Crystal record: Ir2Te (P63/mmc)

This crystal was built from Pt2Te (P63/mmc) by replacing Pt by Ir.

Method
Structure relaxed by r2SCAN in our DFT code. Relaxed separately: PBEsol (our DFT code), the machine-learned potential MACE-MPA-0 and the hybrid HISS (our DFT code).

Computing times, on virtual CPUs of a shared Intel Xeon server
Method | k-points | One run
r2SCAN (our DFT code) | 12×12×5 | 2.1 min on 1 CPU
r2SCAN (VASP) | 12×12×5 | not given
PBEsol (our DFT code) | 12×12×5 | 86 s on 1 CPU
r2SCAN+rVV10 (our DFT code) | 12×12×5 | 1.7 min on 1 CPU
HISS (our DFT code) | 10×10×4 | 1.8 min on 8 CPUs
HSE06 (VASP) | 6×6×3 | not given
MACE-MPA-0 | n/a | under 1 s on 1 CPU
One run is the wall time to compute the 6-atom cell from scratch, at fixed geometry with those k-points, plus any analysis of its bands, orbitals and charges, which differs between methods.

HISS tends to make a metal's bands too wide and its moments too large, so a GGA is often nearer to measurement. HISS is a doubly range-separated hybrid on PBE, with exact exchange only at middle range. The density of states is a broadened average over interpolated bands, and can be 20% or more from the value at the Fermi level itself.

Properties
Property | r2SCAN | PBEsol | MACE-MPA-0 | HISS
Formation energy (eV/atom) | 0.329 | 0.351 | 0.331 | n/a
Volume per atom (Å³) | 18.61 | 18.30 | 18.83 | 18.16
Bulk modulus (GPa) | n/a | 207 | 150 | n/a
Density of states at E_F (states/eV per atom) | 0.85 | 0.98 | n/a | 0.49
Shear modulus (GPa) | n/a | 62 | 43 | n/a
Debye temperature from elasticity (K) | n/a | 254 | 212 | n/a
Highest phonon at Γ (cm⁻¹) | 162 | 159 | 131 | 193

It has no band gap in r2SCAN, and the states at the Fermi level are mainly Ir d. It has none in HISS either.

Stability
At 0 K, r2SCAN finds no imaginary vibration at the zone centre. In r2SCAN it is unstable against its elements.

Structure
data_Ir2Te
_symmetry_space_group_name_H-M 'P63/mmc'
_symmetry_Int_Tables_number 194
_cell_length_a 4.035
_cell_length_b 4.035
_cell_length_c 7.922
_cell_angle_alpha 90
_cell_angle_beta 90
_cell_angle_gamma 120
loop_
_atom_site_label
_atom_site_fract_x
_atom_site_fract_y
_atom_site_fract_z
Te1 0 0 0.25
Ir1 0.3333 0.6667 0.0806